Relaxed structures: FeVO4

One point defect at a time was put into FeVO4: Fe vacancy; V-on-Fe antisite; O interstitial. The perfect cell has 24 atoms. Its lattice was held, and the atoms relaxed.

FeVO4 (P2/c), spin-polarized, not the ground state, relaxed in r2SCAN:
{"group": "P2/c", "cell": {"a": 4.491, "b": 5.515, "c": 4.781, "beta": 90.43}, "sites": [["Fe", "2e", 0, 0.1833, 0.75], ["O", "4g", 0.2417, 0.1243, 0.0955], ["O", "4g", 0.2786, 0.3876, 0.565], ["V", "2f", 0.5, 0.3177, 0.25]]}

FeVO4 (P2/c), spin-polarized, not the ground state, relaxed in PBE0:
{"group": "P2/c", "cell": {"a": 4.491, "b": 5.512, "c": 4.765, "beta": 90.56}, "sites": [["Fe", "2e", 0, 0.1875, 0.75], ["O", "4g", 0.2438, 0.1253, 0.0975], ["O", "4g", 0.2807, 0.3887, 0.5618], ["V", "2f", 0.5, 0.316, 0.25]]}

FeVO4 (P2/c), spin-polarized, not the ground state, relaxed in HSE06:
{"group": "P2/c", "cell": {"a": 4.492, "b": 5.512, "c": 4.766, "beta": 90.56}, "sites": [["Fe", "2f", 0.5, 0.1871, 0.75], ["O", "4g", 0.2192, 0.3887, 0.9381], ["O", "4g", 0.2563, 0.1254, 0.4024], ["V", "2e", 0, 0.3164, 0.25]]}

A neutral Fe vacancy in FeVO4 (P2/c), 24-atom cell, spin-polarized, not the ground state, relaxed in r2SCAN:
23
Lattice="-4.4503 0 -4.7856 4.5315 0 -4.7769 4.4909 -5.515 0.0043" pbc="T T T"
V 2.28 -3.896 -8.402
Fe 0.047 -0.837 -8.188
O 3.391 -4.871 -7.667
O 3.463 -2.059 -7.549
O 1.345 -3.401 -6.881
O 1.241 -0.802 -6.783
V 2.479 -1.806 -6.112
O 3.474 -0.722 -5.201
O -1.252 -3.432 -5.118
O -1.089 -0.801 -5.093
O 3.019 -3.257 -5.028
O 5.695 -2.125 -4.48
O 1.058 -2.014 -4.374
O 5.574 -4.965 -4.289
O 1.054 -4.9 -4.286
Fe 0.052 -0.849 -3.708
V 2.28 -3.823 -3.579
O 3.482 -4.879 -2.857
O 3.456 -2.007 -2.754
O 1.499 -3.245 -2.146
O 1.056 -0.71 -2.011
Fe 4.528 -4.524 -1.198
V 2.114 -1.827 -1.085

A neutral Fe vacancy in FeVO4 (P2/c), 24-atom cell, spin-polarized, not the ground state, relaxed in HSE06:
23
Lattice="-4.4465 0 -4.7654 4.5382 0 -4.7668 4.4924 -5.512 -0.0007" pbc="T T T"
V 2.274 -3.894 -8.38
Fe 0.06 -0.835 -8.156
O 3.392 -4.845 -7.685
O 3.479 -2.054 -7.511
O 1.374 -3.392 -6.873
O 1.289 -0.793 -6.757
V 2.494 -1.795 -6.107
O 3.463 -0.738 -5.193
O -1.279 -3.407 -5.131
O -1.14 -0.801 -5.075
O 2.961 -3.225 -4.953
O 5.692 -2.143 -4.5
O 0.971 -1.962 -4.386
O 5.579 -4.954 -4.261
O 1.04 -4.941 -4.3
V 2.281 -3.932 -3.576
Fe 0.091 -0.836 -3.607
O 3.513 -4.906 -2.833
O 3.513 -1.962 -2.702
O 1.55 -3.233 -2.261
O 1.053 -0.716 -2.024
Fe 4.546 -4.521 -1.207
V 2.186 -1.833 -1.019

A neutral V-on-Fe antisite in FeVO4 (P2/c), 24-atom cell, spin-polarized, not the ground state, relaxed in PBEsol:
24
Lattice="-4.4245 0 -4.7636 4.5113 0 -4.7607 4.4679 -5.4953 0.0014" pbc="T T T"
V 2.31 -3.674 -8.333
Fe 0.046 -0.962 -8.348
O 3.49 -4.767 -7.54
O 3.279 -2.102 -7.488
O 1.315 -3.377 -6.806
O 1.093 -0.646 -6.669
V 4.522 -4.526 -5.951
V 2.246 -1.75 -5.988
O 3.424 -0.718 -5.223
O -0.984 -0.646 -5.236
O 3.368 -3.478 -5.144
O -1.207 -3.377 -5.1
O 5.554 -4.767 -4.362
O 1.321 -2.143 -4.439
O 5.765 -2.102 -4.415
O 1.12 -4.79 -4.305
V 2.266 -3.719 -3.571
Fe 0.063 -0.962 -3.557
O 3.413 -4.79 -2.837
O 3.212 -2.143 -2.703
O 1.165 -3.478 -1.998
O 1.109 -0.718 -1.919
Fe 4.479 -4.558 -1.189
V 2.287 -1.75 -1.153

A neutral O interstitial in FeVO4 (P2/c), 24-atom cell, spin-polarized, not the ground state, relaxed in r2SCAN:
25
Lattice="-4.4503 0 -4.7856 4.5315 0 -4.7769 4.4909 -5.515 0.0043" pbc="T T T"
Fe 0.044 -1.004 -8.416
V 2.291 -3.612 -8.32
O 3.408 -4.804 -7.683
O 3.249 -2.191 -7.436
O 1.094 -0.713 -6.772
O 1.315 -3.311 -6.71
Fe 4.414 -4.394 -6.08
V 2.178 -1.716 -5.908
O 3.495 -0.727 -5.253
O -1.016 -0.58 -5.188
O -1.09 -3.194 -5.066
O 3.269 -3.353 -5.007
O 6.043 -4.724 -4.924
O 5.796 -2.146 -4.428
O 1.281 -2.028 -4.411
O 1.101 -4.805 -4.284
O 5.271 -4.757 -3.767
V 2.245 -3.749 -3.517
Fe -0.03 -1.074 -3.448
O 3.266 -4.828 -2.672
O 3.261 -2.103 -2.67
O 1.179 -3.258 -2.134
O 1.105 -0.681 -1.83
V 2.342 -1.692 -1.159
Fe 4.471 -4.466 -1.114

A neutral O interstitial in FeVO4 (P2/c), 24-atom cell, spin-polarized, not the ground state, relaxed in PBEsol:
25
Lattice="-4.4245 0 -4.7636 4.5113 0 -4.7607 4.4679 -5.4953 0.0014" pbc="T T T"
Fe 0.048 -0.992 -8.372
V 2.286 -3.592 -8.294
O 3.404 -4.788 -7.646
O 3.239 -2.173 -7.414
O 1.085 -0.708 -6.758
O 1.307 -3.304 -6.677
Fe 4.396 -4.391 -6.068
V 2.174 -1.718 -5.883
O 3.494 -0.728 -5.216
O -1 -0.58 -5.159
O -1.078 -3.193 -5.058
O 3.26 -3.345 -5.007
O 6.015 -4.726 -4.915
O 5.759 -2.132 -4.407
O 1.267 -2.027 -4.381
O 1.093 -4.784 -4.274
O 5.249 -4.743 -3.759
V 2.239 -3.719 -3.504
Fe -0.03 -1.064 -3.435
O 3.264 -4.805 -2.65
O 3.248 -2.088 -2.679
O 1.17 -3.246 -2.107
O 1.086 -0.673 -1.827
V 2.321 -1.691 -1.155
Fe 4.455 -4.453 -1.111

A neutral O interstitial in FeVO4 (P2/c), 24-atom cell, spin-polarized, not the ground state, relaxed in PBE0:
25
Lattice="-4.4458 0 -4.7643 4.5372 0 -4.7654 4.4915 -5.5121 -0.0005" pbc="T T T"
Fe 0.051 -1.025 -8.401
V 2.292 -3.621 -8.291
O 3.411 -4.794 -7.683
O 3.256 -2.21 -7.401
O 1.332 -3.311 -6.698
O 1.123 -0.729 -6.744
Fe 4.404 -4.344 -6.074
V 2.182 -1.712 -5.895
O 3.483 -0.72 -5.253
O -1.011 -0.579 -5.178
O 3.274 -3.342 -4.968
O -1.102 -3.183 -5.037
O 6.014 -4.693 -4.908
O 5.818 -2.147 -4.42
O 1.295 -2.029 -4.416
O 1.113 -4.8 -4.266
O 5.304 -4.778 -3.738
V 2.246 -3.76 -3.507
Fe -0.016 -1.105 -3.429
O 3.259 -4.819 -2.679
O 3.26 -2.101 -2.646
O 1.189 -3.252 -2.149
O 1.12 -0.696 -1.809
V 2.357 -1.681 -1.153
Fe 4.461 -4.445 -1.11
